Relaxed structures: BeCdGe2P4

In BeCdGe2P4, every Cd atom was replaced by Mg, Sn or Hg. Each began in the structure of BeCdGe2P4, and the atoms and the lattice relaxed within its symmetry.

BeCdGe2P4 (I-4), relaxed in PBEsol (GPAW):
{"group": "I-4", "cell": {"a": 5.42, "c": 10.726}, "sites": [["Be", "2a", 0, 0, 0], ["Cd", "2d", 0, 0.5, 0.75], ["Ge", "2b", 0, 0, 0.5], ["Ge", "2c", 0, 0.5, 0.25], ["P", "8g", 0.2248, 0.25, 0.1147]]}

BeCdGe2P4 (I-4), relaxed in TM (VASP):
{"group": "I-4", "cell": {"a": 5.411, "c": 10.662}, "sites": [["Be", "2a", 0, 0, 0], ["Cd", "2d", 0, 0.5, 0.75], ["Ge", "2b", 0, 0, 0.5], ["Ge", "2c", 0, 0.5, 0.25], ["P", "8g", 0.2228, 0.2535, 0.1138]]}

BeMgGe2P4 (I-4), relaxed in PBEsol (GPAW):
{"group": "I-4", "cell": {"a": 5.415, "c": 10.719}, "sites": [["Be", "2a", 0, 0, 0], ["Ge", "2b", 0, 0, 0.5], ["Ge", "2c", 0, 0.5, 0.25], ["Mg", "2d", 0, 0.5, 0.75], ["P", "8g", 0.2263, 0.2491, 0.1152]]}

BeMgGe2P4 (I-4), relaxed in TM (VASP):
{"group": "I-4", "cell": {"a": 5.396, "c": 10.632}, "sites": [["Be", "2a", 0, 0, 0], ["Ge", "2b", 0, 0, 0.5], ["Ge", "2c", 0, 0.5, 0.25], ["Mg", "2d", 0, 0.5, 0.75], ["P", "8g", 0.2263, 0.2505, 0.1153]]}

BeSnGe2P4 (I-4), unstable to distortion according to a learned potential, relaxed in PBEsol (GPAW):
{"group": "I-4", "cell": {"a": 5.564, "c": 10.573}, "sites": [["Be", "2a", 0, 0, 0], ["Ge", "2b", 0, 0, 0.5], ["Ge", "2c", 0, 0.5, 0.25], ["P", "8g", 0.2106, 0.2423, 0.1119], ["Sn", "2d", 0, 0.5, 0.75]]}

BeSnGe2P4 (I-4), unstable to distortion according to a learned potential, relaxed in TM (VASP) (doubtful: it relaxed to a cell whose proportions differ from the given one's by over 8%):
{"group": "I-4", "cell": {"a": 5.796, "c": 9.352}, "sites": [["Be", "2a", 0, 0, 0], ["Ge", "2b", 0, 0, 0.5], ["Ge", "2c", 0, 0.5, 0.25], ["P", "8g", 0.2124, 0.2462, 0.1104], ["Sn", "2d", 0, 0.5, 0.75]]}

BeHgGe2P4 (I-4), relaxed in PBEsol (GPAW):
{"group": "I-4", "cell": {"a": 5.421, "c": 10.737}, "sites": [["Be", "2a", 0, 0, 0], ["Ge", "2b", 0, 0, 0.5], ["Ge", "2c", 0, 0.5, 0.25], ["Hg", "2d", 0, 0.5, 0.75], ["P", "8g", 0.224, 0.2503, 0.1144]]}

BeHgGe2P4 (I-4), relaxed in TM (VASP):
{"group": "I-4", "cell": {"a": 5.403, "c": 10.655}, "sites": [["Be", "2a", 0, 0, 0], ["Ge", "2b", 0, 0, 0.5], ["Ge", "2c", 0, 0.5, 0.25], ["Hg", "2d", 0, 0.5, 0.75], ["P", "8g", 0.2227, 0.2529, 0.1138]]}

BeMgGe2P4 (I-4), held on the lattice of BeCdGe2P4, relaxed in r2SCAN (VASP):
{"group": "I-4", "cell": {"a": 5.444, "c": 10.737}, "sites": [["Be", "2a", 0, 0, 0], ["Ge", "2b", 0, 0, 0.5], ["Ge", "2c", 0, 0.5, 0.25], ["Mg", "2d", 0, 0.5, 0.75], ["P", "8g", 0.2279, 0.252, 0.116]]}

BeMgGe2P4 (I-4), held on the lattice of BeCdGe2P4, relaxed in PBEsol (GPAW):
{"group": "I-4", "cell": {"a": 5.42, "c": 10.726}, "sites": [["Be", "2a", 0, 0, 0], ["Ge", "2b", 0, 0, 0.5], ["Ge", "2c", 0, 0.5, 0.25], ["Mg", "2d", 0, 0.5, 0.75], ["P", "8g", 0.2264, 0.2492, 0.1152]]}

BeMgGe2P4 (I-4), held on the lattice of BeCdGe2P4, relaxed in TM (VASP):
{"group": "I-4", "cell": {"a": 5.41, "c": 10.668}, "sites": [["Be", "2a", 0, 0, 0], ["Ge", "2b", 0, 0, 0.5], ["Ge", "2c", 0, 0.5, 0.25], ["Mg", "2d", 0, 0.5, 0.75], ["P", "8g", 0.2265, 0.2507, 0.1154]]}
